Relaxed structures: WSeS

In WSeS, one S atom in 8 was replaced by P, Cl or Sb. All runs used one cell of 24 atoms, in which the atoms and the lattice relaxed.

P substituting for S in WSeS (P-6m2), 1 in 8, relaxed in r2SCAN+rVV10 (VASP):
{"group": "P3m1", "cell": {"a": 6.502, "c": 12.635}, "sites": [["P", "1a", 0, 0, 0.1255], ["S", "1a", 0, 0, 0.3699], ["S", "3d", 0.0009, 0.5004, 0.1272], ["S", "3d", 0.5015, 0.0029, 0.369], ["Se", "1c", "2/3", "1/3", 0.6187], ["Se", "1c", "2/3", "1/3", 0.8853], ["Se", "3d", 0.1661, 0.3323, 0.8856], ["Se", "3d", 0.1668, 0.3336, 0.6184], ["W", "1a", 0, 0, 0.7519], ["W", "1c", "2/3", "1/3", 0.2473], ["W", "3d", 0.0003, 0.5002, 0.7523], ["W", "3d", 0.166, 0.332, 0.2479]]}

P substituting for S in WSeS (P-6m2), 1 in 8, relaxed in rev-vdW-DF2 (VASP):
{"group": "P3m1", "cell": {"a": 6.495, "c": 12.539}, "sites": [["P", "1a", 0, 0, 0.123], ["S", "1a", 0, 0, 0.3716], ["S", "3d", 0.0009, 0.5005, 0.1253], ["S", "3d", 0.5014, 0.0029, 0.371], ["Se", "1c", "2/3", "1/3", 0.6162], ["Se", "1c", "2/3", "1/3", 0.8879], ["Se", "3d", 0.166, 0.332, 0.8883], ["Se", "3d", 0.1668, 0.3336, 0.6159], ["W", "1a", 0, 0, 0.752], ["W", "1c", "2/3", "1/3", 0.2472], ["W", "3d", 0.0004, 0.5002, 0.7524], ["W", "3d", 0.1662, 0.3324, 0.2478]]}

Cl substituting for S in WSeS (P-6m2), 1 in 8, relaxed in r2SCAN+rVV10 (VASP):
{"group": "P3m1", "cell": {"a": 6.495, "c": 12.826}, "sites": [["Cl", "1a", 0, 0, 0.1222], ["S", "1a", 0, 0, 0.3656], ["S", "3d", 0.0016, 0.5008, 0.3718], ["S", "3d", 0.5004, 0.0007, 0.1308], ["Se", "1c", "2/3", "1/3", 0.6182], ["Se", "1c", "2/3", "1/3", 0.8818], ["Se", "3d", 0.1666, 0.3332, 0.6182], ["Se", "3d", 0.1668, 0.3335, 0.8816], ["W", "1a", 0, 0, 0.75], ["W", "1c", "2/3", "1/3", 0.2509], ["W", "3d", 0.1723, 0.3447, 0.2514], ["W", "3d", 0.5001, 0.0002, 0.75]]}

Cl substituting for S in WSeS (P-6m2), 1 in 8, relaxed in rev-vdW-DF2 (VASP):
{"group": "P3m1", "cell": {"a": 6.478, "c": 12.746}, "sites": [["Cl", "1a", 0, 0, 0.1196], ["S", "1a", 0, 0, 0.3688], ["S", "3d", 0.0019, 0.5009, 0.3738], ["S", "3d", 0.5005, 0.001, 0.1287], ["Se", "1c", "2/3", "1/3", 0.6155], ["Se", "1c", "2/3", "1/3", 0.8843], ["Se", "3d", 0.1666, 0.3332, 0.6156], ["Se", "3d", 0.1668, 0.3336, 0.8841], ["W", "1a", 0, 0, 0.75], ["W", "1c", "2/3", "1/3", 0.2511], ["W", "3d", 0.1712, 0.3424, 0.2515], ["W", "3d", 0.5001, 0.0003, 0.7499]]}

Sb substituting for S in WSeS (P-6m2), 1 in 8, relaxed in r2SCAN+rVV10 (VASP):
{"group": "P3m1", "cell": {"a": 6.533, "c": 12.866}, "sites": [["S", "1a", 0, 0, 0.3702], ["S", "3d", 0.0003, 0.5002, 0.1379], ["S", "3d", 0.502, 0.004, 0.3753], ["Sb", "1a", 0, 0, 0.1047], ["Se", "1c", "2/3", "1/3", 0.6159], ["Se", "1c", "2/3", "1/3", 0.8777], ["Se", "3d", 0.1664, 0.3328, 0.616], ["Se", "3d", 0.1672, 0.3344, 0.8771], ["W", "1a", 0, 0, 0.7472], ["W", "1c", "2/3", "1/3", 0.2556], ["W", "3d", 0.1695, 0.3389, 0.2569], ["W", "3d", 0.5002, 0.0003, 0.7465]]}

Sb substituting for S in WSeS (P-6m2), 1 in 8, relaxed in rev-vdW-DF2 (VASP):
{"group": "P3m1", "cell": {"a": 6.524, "c": 12.774}, "sites": [["S", "1a", 0, 0, 0.3721], ["S", "3d", 0.0003, 0.5001, 0.1353], ["S", "3d", 0.5019, 0.0038, 0.3767], ["Sb", "1a", 0, 0, 0.1015], ["Se", "1c", "2/3", "1/3", 0.6139], ["Se", "1c", "2/3", "1/3", 0.881], ["Se", "3d", 0.1664, 0.3328, 0.614], ["Se", "3d", 0.1672, 0.3344, 0.8802], ["W", "1a", 0, 0, 0.7479], ["W", "1c", "2/3", "1/3", 0.2549], ["W", "3d", 0.1692, 0.3385, 0.2563], ["W", "3d", 0.5002, 0.0005, 0.7471]]}
